Computed properties of La2AgAuSn4 (Amm2)

La2AgAuSn4 was built from LaAuGa2 (Cmcm) by replacing 50% of the Au by Ag in an ordered pattern, then replacing Ga by Sn.

How was it computed?
The geometry is from r2SCAN (our DFT code, 500 eV cutoff) under symmetry constraints. Values from the hybrid HSE06 (our DFT code), PBEsol (our DFT code) and the machine-learned potential PET-OMat-S follow a separate relaxation.

Computing times, on virtual CPUs of a shared AMD EPYC server
Method | k-points | One run
r2SCAN (our DFT code) | 9×9×6 | 3.5 min on 1 CPU
r2SCAN (GPAW) | 9×9×6 | not given
PBEsol (our DFT code) | 9×9×6 | 2.1 min on 1 CPU
r2SCAN+rVV10+SOC (our DFT code) | 9×9×6 | 2 min on 6 CPUs
HSE06 (our DFT code) | 7×7×5 | 91 s on 8 CPUs
PET-OMat-S | n/a | under 1 s on 1 CPU
One run is the wall time to compute the 8-atom cell from scratch, at fixed geometry with those k-points, plus any analysis of its bands, orbitals and charges, which differs between methods.

A machine-learned potential finds that this structure, once disturbed, distorts and gains at least 35 meV per atom. HSE06 tends to make a metal's bands too wide and its moments too large, so a GGA is often nearer to measurement. The density of states is a broadened average over interpolated bands, and can be 20% or more from the value at the Fermi level itself.

Where are the atoms?
The crystal is orthorhombic (Amm2). Its primitive cell in fractional coordinates:
a, b, c = 6.386, 6.386, 7.557 Å; α, β, γ = 90°, 90°, 137.78°
Sn 0.625 0.375 0.0557
Sn 0.376 0.624 0.9428
Sn 0.376 0.624 0.5572
Sn 0.625 0.375 0.4443
La 0.9276 0.0724 0.25
La 0.0739 0.9261 0.75
Ag 0.2137 0.7863 0.25
Au 0.7829 0.2171 0.75

What does the calculation predict?
Property | r2SCAN | HSE06 | PBEsol | PET-OMat-S
Formation energy (eV/atom) | −0.545 | −0.574 | −0.573 | −0.543
Volume per atom (Å³) | 25.88 | 25.78 | 24.92 | 26.28
Density of states at E_F (states/eV per atom) | 0.36 | 0.28 | 0.44 | n/a
Highest phonon at Γ (cm⁻¹) | n/a | 165 | 161 | 140

It has no band gap in r2SCAN. It has none in HSE06 either.

What is known of its stability?
At 0 K, PBEsol finds almost no stiffness against one strain.